Monoclinic Sr2Ni2Ru2Si3Ge from first principles

Sr2Ni2Ru2Si3Ge was modelled from SrNiRuGe2 (I-4m2) by replacing 75% of the Ge by Si in an ordered pattern.

r2SCAN: meta-GGA DFT (our DFT code), gave the structure
PBEsol: plane-wave DFT (our DFT code), relaxed for itself
PET-OMat-S: machine-learned potential, relaxed for itself

Computing times, on virtual CPUs of a shared AMD EPYC server
Method | k-points | One run
r2SCAN (our DFT code) | 5×6×6 | 2.3 min on 1 CPU
PBEsol (our DFT code) | 5×6×6 | 89 s on 1 CPU
rSCAN (VASP) | 5×6×6 | not given
PET-OMat-S | n/a | under 1 s on 1 CPU
One run is the wall time to compute the 10-atom cell from scratch, at fixed geometry with those k-points, plus any analysis of its bands, orbitals and charges, which differs between methods.

The properties listed below are for a state with no moment on Ni. The density of states is a broadened average over interpolated bands, and can be 20% or more from the value at the Fermi level itself.

The crystal is monoclinic (C2). Its primitive cell in extended XYZ format, in Å:
10
Lattice="-4.0391 4.0276 0 -4.0371 -4.0256 0 2.0185 2.0128 5.4684" pbc="T T T"
Ni -2.023 4.044 2.762
Ni -2.016 -0.016 2.762
Si 0 0 3.932
Si -4.038 0.001 3.905
Si -2.019 -2.013 1.569
Ge -2.02 2.014 1.444
Sr -2.019 -2.013 5.464
Sr -2.02 2.014 5.467
Ru -4.05 2.019 2.752
Ru 0.011 2.009 2.752

At 0 K, r2SCAN finds no imaginary vibration at the zone centre.

Formation energy (eV/atom): r2SCAN gives −0.630, PBEsol gives −0.618, PET-OMat-S gives −0.577
Volume per atom (Å³): r2SCAN gives 17.78, PBEsol gives 17.13, PET-OMat-S gives 17.88
Bulk modulus (GPa): PBEsol gives 94, PET-OMat-S gives 78
Density of states within 0.4 eV of E_F (states/eV per atom): r2SCAN gives 0.39, PBEsol gives 0.44
Shear modulus (GPa): PBEsol gives 66, PET-OMat-S gives 57
Debye temperature from elasticity (K): PBEsol gives 413, PET-OMat-S gives 385

It has no band gap in r2SCAN.